Relaxed structures: Zr2SSeTe2

In Zr2SSeTe2, every Zr atom was replaced by Ge or Hf. Each began in the structure of Zr2SSeTe2, and the atoms and the lattice relaxed within its symmetry.

Zr2SSeTe2 (Imm2), relaxed in N12 (VASP):
{"group": "Imm2", "cell": {"a": 3.613, "b": 12.231, "c": 7.625}, "sites": [["S", "2a", 0, 0, 0.0123], ["Se", "2b", 0, 0.5, 0.905], ["Te", "4d", 0, 0.2896, 0.2702], ["Zr", "4d", 0, 0.3719, 0.6461]]}

Zr2SSeTe2 (Imm2), relaxed in LDA (VASP):
{"group": "Imm2", "cell": {"a": 3.633, "b": 11.945, "c": 7.524}, "sites": [["S", "2a", 0, 0, 0.0137], ["Se", "2b", 0, 0.5, 0.91], ["Te", "4d", 0, 0.2968, 0.2677], ["Zr", "4d", 0, 0.3684, 0.6454]]}

Zr2SSeTe2 (Imm2), relaxed in r2SCAN (our DFT code):
{"group": "Imm2", "cell": {"a": 3.787, "b": 12.244, "c": 7.679}, "sites": [["S", "2a", 0, 0, 0.9832], ["Se", "2b", 0, 0.5, 0.0976], ["Te", "4d", 0, 0.2884, 0.7299], ["Zr", "4d", 0, 0.3684, 0.3547]]}

Zr2SSeTe2 (Imm2), relaxed in HSE06 (our DFT code):
{"group": "Imm2", "cell": {"a": 3.788, "b": 12.19, "c": 7.632}, "sites": [["S", "2a", 0, 0, 0.0155], ["Se", "2b", 0, 0.5, 0.9022], ["Te", "4d", 0, 0.2884, 0.2699], ["Zr", "4d", 0, 0.3679, 0.6462]]}

Ge2SSeTe2 (Imm2), relaxed in N12 (VASP):
{"group": "Imm2", "cell": {"a": 3.317, "b": 13.0, "c": 6.68}, "sites": [["Ge", "4d", 0, 0.3842, 0.3404], ["S", "2a", 0, 0, 0.0086], ["Se", "2b", 0, 0.5, 0.0454], ["Te", "4d", 0, 0.284, 0.7575]]}

Ge2SSeTe2 (Imm2), relaxed in LDA (VASP):
{"group": "Imm2", "cell": {"a": 3.309, "b": 12.899, "c": 6.513}, "sites": [["Ge", "4d", 0, 0.3795, 0.6593], ["S", "2a", 0, 0, 0.9926], ["Se", "2b", 0, 0.5, 0.9742], ["Te", "4d", 0, 0.2988, 0.2323]]}

Hf2SSeTe2 (Imm2), relaxed in N12 (VASP):
{"group": "Imm2", "cell": {"a": 3.596, "b": 12.117, "c": 7.489}, "sites": [["Hf", "4d", 0, 0.3731, 0.6463], ["S", "2a", 0, 0, 0.0089], ["Se", "2b", 0, 0.5, 0.9084], ["Te", "4d", 0, 0.2874, 0.2701]]}

Hf2SSeTe2 (Imm2), relaxed in r2SCAN (our DFT code):
{"group": "Imm2", "cell": {"a": 3.782, "b": 12.151, "c": 7.547}, "sites": [["Hf", "4d", 0, 0.3691, 0.6458], ["S", "2a", 0, 0, 0.0129], ["Se", "2b", 0, 0.5, 0.9054], ["Te", "4d", 0, 0.2859, 0.27]]}

Hf2SSeTe2 (Imm2), relaxed in HSE06 (our DFT code):
{"group": "Imm2", "cell": {"a": 3.802, "b": 12.127, "c": 7.528}, "sites": [["Hf", "4d", 0, 0.3677, 0.3526], ["S", "2a", 0, 0, 0.9881], ["Se", "2b", 0, 0.5, 0.095], ["Te", "4d", 0, 0.2868, 0.7309]]}
